Relaxed structures: Ti2Sn

Films of Ti2Sn with (10-10) faces were cut to different thicknesses. Each has the bulk's composition, and bare surfaces. The in-plane lattice was held at the bulk's, and all atoms relaxed.

The (10-10) surface of Ti2Sn (P63/mmc), 4.1 Å film, relaxed in r2SCAN (VASP):
6
Lattice="4.7349 0 0 0 5.6206 0 0 0 15.709" pbc="T T F"
Sn 0 4.215 6.312
Ti 0 1.405 6.634
Ti 2.367 0 7.854
Ti 2.367 2.81 7.854
Ti 0 4.215 9.075
Sn 0 1.405 9.397

The (10-10) surface of Ti2Sn (P63/mmc), 4.1 Å film, relaxed in PBEsol (VASP):
6
Lattice="4.692 0 0 0 5.5637 0 0 0 15.709" pbc="T T F"
Sn 0 4.173 6.293
Ti 0 1.391 6.694
Ti 2.346 0 7.854
Ti 2.346 2.782 7.854
Ti 0 4.173 9.015
Sn 0 1.391 9.416

The (10-10) surface of Ti2Sn (P63/mmc), 8.1 Å film, relaxed in r2SCAN (VASP):
12
Lattice="4.7349 0 0 0 5.6206 0 0 0 19.7724" pbc="T T F"
Sn 0 4.215 6.298
Ti 0 1.405 6.526
Ti 2.367 0.06 7.871
Ti 2.367 2.75 7.871
Ti 0 4.215 9.124
Sn 0 1.405 9.226
Sn 2.367 4.215 10.547
Ti 2.367 1.405 10.649
Ti 0 2.871 11.901
Ti 0 5.56 11.901
Ti 2.367 4.215 13.247
Sn 2.367 1.405 13.474

The (10-10) surface of Ti2Sn (P63/mmc), 8.1 Å film, relaxed in PBEsol (VASP):
12
Lattice="4.692 0 0 0 5.5637 0 0 0 19.7724" pbc="T T F"
Sn 0 4.173 6.326
Ti 0 1.391 6.564
Ti 2.346 0.061 7.883
Ti 2.346 2.72 7.883
Ti 0 4.173 9.116
Sn 0 1.391 9.236
Sn 2.346 4.173 10.536
Ti 2.346 1.391 10.656
Ti 0 2.843 11.889
Ti 0 5.502 11.889
Ti 2.346 4.173 13.209
Sn 2.346 1.391 13.446

The (10-10) surface of Ti2Sn (P63/mmc), 12.2 Å film, relaxed in r2SCAN (VASP):
18
Lattice="4.7349 0 0 0 5.6206 0 0 0 23.8359" pbc="T T F"
Sn 0 4.215 6.289
Ti 0 1.405 6.492
Ti 2.367 0.053 7.846
Ti 2.367 2.758 7.846
Ti 0 4.215 9.122
Sn 0 1.405 9.186
Sn 2.367 4.215 10.528
Ti 2.367 1.405 10.57
Ti 0 0 11.918
Ti 0 2.81 11.918
Sn 2.367 1.405 13.308
Ti 2.367 4.215 13.266
Sn 0 4.215 14.65
Ti 0 1.405 14.713
Ti 2.367 2.863 15.989
Ti 2.367 5.568 15.989
Ti 0 4.215 17.344
Sn 0 1.405 17.547

The (10-10) surface of Ti2Sn (P63/mmc), 12.2 Å film, relaxed in PBEsol (VASP):
18
Lattice="4.692 0 0 0 5.5637 0 0 0 23.8359" pbc="T T F"
Sn 0 4.173 6.336
Ti 0 1.391 6.552
Ti 2.346 0.056 7.878
Ti 2.346 2.726 7.878
Ti 0 4.173 9.134
Sn 0 1.391 9.218
Sn 2.346 4.173 10.538
Ti 2.346 1.391 10.588
Ti 0 0 11.918
Ti 0 2.782 11.918
Ti 2.346 4.173 13.248
Sn 2.346 1.391 13.298
Sn 0 4.173 14.618
Ti 0 1.391 14.702
Ti 2.346 2.838 15.958
Ti 2.346 5.508 15.958
Ti 0 4.173 17.284
Sn 0 1.391 17.5

The (10-10) surface of Ti2Sn (P63/mmc), 16.3 Å film, relaxed in r2SCAN (VASP):
24
Lattice="4.7349 0 0 0 5.6206 0 0 0 27.8994" pbc="T T F"
Sn 0 4.215 6.241
Ti 0 1.405 6.449
Ti 2.367 0.052 7.805
Ti 2.367 2.758 7.805
Sn 0 1.405 9.144
Ti 0 4.215 9.077
Ti 2.367 1.405 10.528
Sn 2.367 4.215 10.495
Ti 0 2.811 11.888
Ti 0 5.62 11.888
Ti 2.367 4.215 13.247
Sn 2.367 1.405 13.269
Sn 0 4.215 14.631
Ti 0 1.405 14.652
Ti 2.367 0.001 16.011
Ti 2.367 2.81 16.011
Sn 0 1.405 17.404
Ti 0 4.215 17.372
Ti 2.367 1.405 18.822
Sn 2.367 4.215 18.756
Ti 0 2.863 20.094
Ti 0 5.568 20.094
Ti 2.367 4.215 21.451
Sn 2.367 1.405 21.659

The (10-10) surface of Ti2Sn (P63/mmc), 16.3 Å film, relaxed in PBEsol (VASP):
24
Lattice="4.692 0 0 0 5.5637 0 0 0 27.8994" pbc="T T F"
Sn 0 4.173 6.335
Ti 0 1.391 6.551
Ti 2.346 0.054 7.877
Ti 2.346 2.728 7.877
Ti 0 4.173 9.134
Sn 0 1.391 9.214
Sn 2.346 4.173 10.542
Ti 2.346 1.391 10.576
Ti 0 0 11.915
Ti 0 2.782 11.915
Sn 2.346 1.391 13.281
Ti 2.346 4.173 13.259
Ti 0 1.391 14.64
Sn 0 4.173 14.618
Ti 2.346 0 15.984
Ti 2.346 2.781 15.984
Ti 0 4.173 17.323
Sn 0 1.391 17.357
Sn 2.346 4.173 18.685
Ti 2.346 1.391 18.765
Ti 0 2.836 20.023
Ti 0 5.51 20.023
Ti 2.346 4.173 21.349
Sn 2.346 1.391 21.565
